Relaxed structures: InGaPSb

In InGaPSb, every P atom was replaced by N or As. Each began in the structure of InGaPSb, and the atoms and the lattice relaxed within its symmetry.

InGaAsSb (R3m), held on the lattice of InGaPSb, relaxed in PBEsol (VASP):
{"group": "R3m", "cell": {"a": 4.214, "c": 21.121}, "sites": [["As", "3a", 0, 0, 0.3703], ["Ga", "3a", 0, 0, 0.0051], ["In", "3a", 0, 0, 0.4928], ["Sb", "3a", 0, 0, 0.8818]]}
